Relaxed structures: InGaAl2Se6

Biaxial strain was applied to InGaAl2Se6 in the (0001) plane. Positive strain is tensile. The atoms and the rest of the lattice relaxed, so that the only stress is the imposed one.

InGaAl2Se6 (R3), -1.2% biaxial strain in the (0001) plane, relaxed in PBE (GPAW):
{"group": "R3", "cell": {"a": 6.554, "c": 18.032}, "sites": [["Al", "3a", 0, 0, 0.4011], ["Al", "3a", 0, 0, 0.6026], ["Ga", "3a", 0, 0, 0.0973], ["In", "3a", 0, 0, 0.8945], ["Se", "9b", 0.0197, 0.669, 0.6689], ["Se", "9b", 0.054, 0.3668, 0.1659]]}

InGaAl2Se6 (R3), +1.2% biaxial strain in the (0001) plane, relaxed in PBE (GPAW):
{"group": "R3", "cell": {"a": 6.713, "c": 17.732}, "sites": [["Al", "3a", 0, 0, 0.3965], ["Al", "3a", 0, 0, 0.5999], ["Ga", "3a", 0, 0, 0.9012], ["In", "3a", 0, 0, 0.1066], ["Se", "9b", 0.0028, 0.6878, 0.9978], ["Se", "9b", 0.019, 0.2977, 0.5008]]}

InGaAl2Se6 (R3), +2.4% biaxial strain in the (0001) plane, relaxed in PBE (GPAW):
{"group": "R3", "cell": {"a": 6.793, "c": 17.588}, "sites": [["Al", "3a", 0, 0, 0.4], ["Al", "3a", 0, 0, 0.6037], ["Ga", "3a", 0, 0, 0.0991], ["In", "3a", 0, 0, 0.893], ["Se", "9b", 0.0216, 0.6696, 0.6688], ["Se", "9b", 0.0548, 0.3698, 0.166]]}

InGaAl2Se6 (R3), +2.4% biaxial strain in the (0001) plane, other dimensions held, relaxed in PBE (GPAW):
{"group": "R3", "cell": {"a": 6.793, "c": 17.88}, "sites": [["Al", "3a", 0, 0, 0.4005], ["Al", "3a", 0, 0, 0.6032], ["Ga", "3a", 0, 0, 0.0989], ["In", "3a", 0, 0, 0.894], ["Se", "9b", 0.0216, 0.6695, 0.6687], ["Se", "9b", 0.0549, 0.3701, 0.1657]]}
